Orthorhombic Ca3BeF8 from first principles

Ca3BeF8 was modelled from Ca3MgF8 (Cmmm; itself made from CaF2 by substitution) by replacing Mg by Be.

Method
We optimised the atoms and lattice with plane-wave PBE in GPAW, keeping the symmetry. For comparison we relaxed it with the machine-learned potential PET-MAD-S 1.6.

Computing times, on virtual CPUs of a shared server
Method | k-points | One run
PBE (GPAW) | 5×5×7 | 8 min on 2 CPUs
PET-MAD-S 1.6 | n/a | under 1 s on 1 CPU
One run is the wall time to compute the 12-atom cell from scratch, at fixed geometry with those k-points, plus any analysis of its bands, orbitals and charges, which differs between methods.

A machine-learned potential finds that this structure, once disturbed, distorts and gains at least 223 meV per atom.

Structure
Orthorhombic, Cmmm (No. 65), with a = 6.872 Å, b = 10.619 Å, c = 4.234 Å
F 4i (0, 0.3795, 0), 4i (0, 0.1160, 0), 8q (0.300, 0.1134, 1/2)
Be 2c (0, 1/2, 1/2)
Ca 4e (1/4, 1/4, 0), 2d (0, 0, 1/2)

Ca has 8 F at 2.20 to 2.59 Å; Be has 4 F at 1.83 Å.

Stability
At 0 K, PBE finds it unstable, with imaginary vibration at the zone centre (down to 219i cm⁻¹).

Properties
Property | PBE | PET-MAD-S 1.6
Band gap (eV) | 5.42 | n/a
Formation energy (eV/atom) | −3.440 | −3.778
Volume per atom (Å³) | 12.87 | 12.19
Harmonic-mean electron mass (m_e) | 0.645 | n/a
Highest TO phonon at Γ (cm⁻¹) | 453 | 456

In PBE the gap is nearly direct; the valence edge is mainly F p; the conduction edge is mainly F s, Ca d and Ca s.